Sn8TeS7 (Cm)

Sn8TeS7 was derived from SnS (Pnma) by replacing 12.5% of the S by Te in an ordered pattern.

How was it computed?
r2SCAN+rVV10: meta-GGA DFT (VASP), gave the structure
HSE06: hybrid DFT (VASP), at the r2SCAN+rVV10 geometry
rev-vdW-DF2: plane-wave DFT (VASP), relaxed for itself

Computing times, on virtual CPUs of a shared Intel Xeon server
Method | k-points | One run
r2SCAN+rVV10 (VASP) | 4×4×2 | 4 min on 8 CPUs
rev-vdW-DF2 (VASP) | 4×4×2 | 2.3 min on 4 CPUs
HSE06 (VASP) | 3×3×1 | 2.7 min on 16 CPUs
One run is the wall time to compute the 16-atom cell from scratch, at fixed geometry with those k-points, plus any analysis of its bands, orbitals and charges, which differs between methods.

Spin-orbit coupling is left out of the properties listed below, though the crystal holds Te. The formation energy's elemental references include the S8 molecule.

Where are the atoms?
Monoclinic, Cm (No. 8), with a = 9.151 Å, b = 8.027 Å, c = 11.300 Å, β = 90.1°
Te 2a (0.139, 0, 0.6442)
S 2a (0.621, 0, 0.6524), 4b (0.123, 0.251, 0.3437), 4b (0.381, 0.254, 0.8535), 2a (0.374, 0, 0.1454), 2a (0.874, 0, 0.1498)
Sn 2a (0.203, 0, 0.9003), 2a (0.692, 0, 0.8813), 4b (0.060, 0.249, 0.1176), 4b (0.425, 0.235, 0.6231), 2a (0.309, 0, 0.3736), 2a (0.810, 0, 0.3770)

What does the calculation predict?
Property | Method and value
Band gap (eV) | r2SCAN+rVV10 gives 0.78, HSE06 gives 0.95, rev-vdW-DF2 gives 0.64
Formation energy (eV/atom) | r2SCAN+rVV10 gives −0.504, rev-vdW-DF2 gives −0.535
Volume per atom (Å³) | r2SCAN+rVV10 gives 25.94, rev-vdW-DF2 gives 25.92
Harmonic-mean electron mass (m_e) | r2SCAN+rVV10 gives 0.310, rev-vdW-DF2 gives 0.242

In r2SCAN+rVV10 the gap is indirect; the valence edge is mainly Sn s and Te p.

What is known of its stability?
Its r2SCAN+rVV10 energy of mixing from SnS and SnTe in the Pnma structure is +22 meV/atom.